Relaxed structures: Ga4Al3P4As3

In Ga4Al3P4As3, every P atom was replaced by N or Sb. Each began in the structure of Ga4Al3P4As3, and the atoms and the lattice relaxed within its symmetry.

Ga4Al3N4As3 (R3m), relaxed in PBEsol:
{"group": "R3m", "cell": {"a": 3.471, "c": 62.207}, "sites": [["Al", "3a", 0, 0, 0.136], ["Al", "3a", 0, 0, 0.2913], ["Al", "3a", 0, 0, 0.5669], ["As", "3a", 0, 0, 0.3301], ["As", "3a", 0, 0, 0.6057], ["As", "3a", 0, 0, 0.8813], ["Ga", "3a", 0, 0, 0.0159], ["Ga", "3a", 0, 0, 0.4297], ["Ga", "3a", 0, 0, 0.7227], ["Ga", "3a", 0, 0, 0.842], ["N", "3a", 0, 0, 0.0469], ["N", "3a", 0, 0, 0.1665], ["N", "3a", 0, 0, 0.4612], ["N", "3a", 0, 0, 0.7539]]}
